Relaxed structures: NiWNb2Mo4

Biaxial strain was applied to NiWNb2Mo4 in the (001) plane. Positive strain is tensile. The atoms and the rest of the lattice relaxed, so that the only stress is the imposed one.

NiWNb2Mo4 (P4/mmm), relaxed in PBE:
{"group": "P4/mmm", "cell": {"a": 4.485, "c": 6.305}, "sites": [["Mo", "4i", 0, 0.5, 0.2478], ["Nb", "1a", 0, 0, 0], ["Nb", "1d", 0.5, 0.5, 0.5], ["Ni", "1b", 0, 0, 0.5], ["W", "1c", 0.5, 0.5, 0]]}

NiWNb2Mo4 (P4/mmm), +0.5% biaxial strain in the (001) plane, relaxed in PBE:
{"group": "P4/mmm", "cell": {"a": 4.507, "c": 6.275}, "sites": [["Mo", "4i", 0, 0.5, 0.2481], ["Nb", "1a", 0, 0, 0], ["Nb", "1d", 0.5, 0.5, 0.5], ["Ni", "1b", 0, 0, 0.5], ["W", "1c", 0.5, 0.5, 0]]}

NiWNb2Mo4 (P4/mmm), +1% biaxial strain in the (001) plane, relaxed in PBE:
{"group": "P4/mmm", "cell": {"a": 4.53, "c": 6.245}, "sites": [["Mo", "4i", 0, 0.5, 0.2485], ["Nb", "1a", 0, 0, 0], ["Nb", "1d", 0.5, 0.5, 0.5], ["Ni", "1b", 0, 0, 0.5], ["W", "1c", 0.5, 0.5, 0]]}

NiWNb2Mo4 (P4/mmm), +1.5% biaxial strain in the (001) plane, relaxed in PBE:
{"group": "P4/mmm", "cell": {"a": 4.552, "c": 6.215}, "sites": [["Mo", "4i", 0, 0.5, 0.2489], ["Nb", "1a", 0, 0, 0], ["Nb", "1d", 0.5, 0.5, 0.5], ["Ni", "1b", 0, 0, 0.5], ["W", "1c", 0.5, 0.5, 0]]}

NiWNb2Mo4 (P4/mmm), +1.5% biaxial strain in the (001) plane, other dimensions held, relaxed in PBE:
{"group": "P4/mmm", "cell": {"a": 4.552, "c": 6.305}, "sites": [["Mo", "4i", 0, 0.5, 0.2478], ["Nb", "1a", 0, 0, 0], ["Nb", "1d", 0.5, 0.5, 0.5], ["Ni", "1b", 0, 0, 0.5], ["W", "1c", 0.5, 0.5, 0]]}
